Relaxed structures: NiCu7

In NiCu7, every Cu atom was replaced by Al, Ag or Ir. Each began in the structure of NiCu7, and the atoms and the lattice relaxed within its symmetry.

NiCu7 (I4/mmm), relaxed in PBEsol (our DFT code):
{"group": "I4/mmm", "cell": {"a": 3.561, "c": 14.088}, "sites": [["Cu", "2a", 0, 0, 0], ["Cu", "4e", 0, 0, 0.2501], ["Cu", "8g", 0, 0.5, 0.1237], ["Ni", "2b", 0, 0, 0.5]]}

NiCu7 (I4/mmm), relaxed in SG4 (VASP):
{"group": "I4/mmm", "cell": {"a": 3.566, "c": 14.126}, "sites": [["Cu", "2a", 0, 0, 0], ["Cu", "4e", 0, 0, 0.2501], ["Cu", "8g", 0, 0.5, 0.1237], ["Ni", "2b", 0, 0, 0.5]]}

NiCu7 (I4/mmm), relaxed in optB86b-vdW (VASP):
{"group": "I4/mmm", "cell": {"a": 3.595, "c": 14.234}, "sites": [["Cu", "2a", 0, 0, 0], ["Cu", "4e", 0, 0, 0.2502], ["Cu", "8g", 0, 0.5, 0.1236], ["Ni", "2b", 0, 0, 0.5]]}

NiCu7 (I4/mmm), relaxed in HSE06 (our DFT code):
{"group": "I4/mmm", "cell": {"a": 3.633, "c": 14.217}, "sites": [["Cu", "2a", 0, 0, 0], ["Cu", "4e", 0, 0, 0.2503], ["Cu", "8g", 0, 0.5, 0.123], ["Ni", "2b", 0, 0, 0.5]]}

NiAl7 (I4/mmm), relaxed in r2SCAN (our DFT code):
{"group": "I4/mmm", "cell": {"a": 3.918, "c": 15.47}, "sites": [["Al", "2a", 0, 0, 0], ["Al", "4e", 0, 0, 0.2476], ["Al", "8g", 0, 0.5, 0.1172], ["Ni", "2b", 0, 0, 0.5]]}

NiAl7 (I4/mmm), relaxed in optB86b-vdW (VASP):
{"group": "I4/mmm", "cell": {"a": 3.948, "c": 15.581}, "sites": [["Al", "2a", 0, 0, 0], ["Al", "4e", 0, 0, 0.2476], ["Al", "8g", 0, 0.5, 0.1169], ["Ni", "2b", 0, 0, 0.5]]}

NiAl7 (I4/mmm), relaxed in HSE06 (our DFT code):
{"group": "I4/mmm", "cell": {"a": 3.958, "c": 15.382}, "sites": [["Al", "2a", 0, 0, 0], ["Al", "4e", 0, 0, 0.2481], ["Al", "8g", 0, 0.5, 0.1172], ["Ni", "2b", 0, 0, 0.5]]}

NiAg7 (I4/mmm), relaxed in PBEsol (our DFT code):
{"group": "I4/mmm", "cell": {"a": 4.001, "c": 15.836}, "sites": [["Ag", "2a", 0, 0, 0], ["Ag", "4e", 0, 0, 0.25], ["Ag", "8g", 0, 0.5, 0.1199], ["Ni", "2b", 0, 0, 0.5]]}

NiAg7 (I4/mmm), relaxed in optB86b-vdW (VASP):
{"group": "I4/mmm", "cell": {"a": 4.038, "c": 15.969}, "sites": [["Ag", "2a", 0, 0, 0], ["Ag", "4e", 0, 0, 0.25], ["Ag", "8g", 0, 0.5, 0.1198], ["Ni", "2b", 0, 0, 0.5]]}

NiAg7 (I4/mmm), relaxed in HSE06 (our DFT code):
{"group": "I4/mmm", "cell": {"a": 4.092, "c": 16.003}, "sites": [["Ag", "2a", 0, 0, 0], ["Ag", "4e", 0, 0, 0.2502], ["Ag", "8g", 0, 0.5, 0.1192], ["Ni", "2b", 0, 0, 0.5]]}

NiIr7 (I4/mmm), relaxed in PBEsol (our DFT code):
{"group": "I4/mmm", "cell": {"a": 3.797, "c": 15.182}, "sites": [["Ir", "2a", 0, 0, 0], ["Ir", "4e", 0, 0, 0.2523], ["Ir", "8g", 0, 0.5, 0.1242], ["Ni", "2b", 0, 0, 0.5]]}

NiIr7 (I4/mmm), relaxed in SG4 (VASP):
{"group": "I4/mmm", "cell": {"a": 3.798, "c": 15.182}, "sites": [["Ir", "2a", 0, 0, 0], ["Ir", "4e", 0, 0, 0.2522], ["Ir", "8g", 0, 0.5, 0.1241], ["Ni", "2b", 0, 0, 0.5]]}

NiIr7 (I4/mmm), relaxed in optB86b-vdW (VASP):
{"group": "I4/mmm", "cell": {"a": 3.827, "c": 15.299}, "sites": [["Ir", "2a", 0, 0, 0], ["Ir", "4e", 0, 0, 0.2523], ["Ir", "8g", 0, 0.5, 0.1241], ["Ni", "2b", 0, 0, 0.5]]}

NiIr7 (I4/mmm), relaxed in HSE06 (our DFT code):
{"group": "I4/mmm", "cell": {"a": 3.79, "c": 15.184}, "sites": [["Ir", "2a", 0, 0, 0], ["Ir", "4e", 0, 0, 0.2528], ["Ir", "8g", 0, 0.5, 0.1248], ["Ni", "2b", 0, 0, 0.5]]}

NiIr7 (I4/mmm), held on the lattice of NiCu7, relaxed in r2SCAN (our DFT code):
{"group": "I4/mmm", "cell": {"a": 3.572, "c": 14.142}, "sites": [["Ir", "2a", 0, 0, 0], ["Ir", "4e", 0, 0, 0.2518], ["Ir", "8g", 0, 0.5, 0.1227], ["Ni", "2b", 0, 0, 0.5]]}

NiIr7 (I4/mmm), held on the lattice of NiCu7, relaxed in PBEsol (our DFT code):
{"group": "I4/mmm", "cell": {"a": 3.561, "c": 14.088}, "sites": [["Ir", "2a", 0, 0, 0], ["Ir", "4e", 0, 0, 0.2517], ["Ir", "8g", 0, 0.5, 0.1227], ["Ni", "2b", 0, 0, 0.5]]}

NiIr7 (I4/mmm), held on the lattice of NiCu7, relaxed in optB86b-vdW (VASP):
{"group": "I4/mmm", "cell": {"a": 3.594, "c": 14.234}, "sites": [["Ir", "2a", 0, 0, 0], ["Ir", "4e", 0, 0, 0.2518], ["Ir", "8g", 0, 0.5, 0.1226], ["Ni", "2b", 0, 0, 0.5]]}

NiIr7 (I4/mmm), held on the lattice of NiCu7, relaxed in HSE06 (our DFT code):
{"group": "I4/mmm", "cell": {"a": 3.633, "c": 14.217}, "sites": [["Ir", "2a", 0, 0, 0], ["Ir", "4e", 0, 0, 0.252], ["Ir", "8g", 0, 0.5, 0.1232], ["Ni", "2b", 0, 0, 0.5]]}
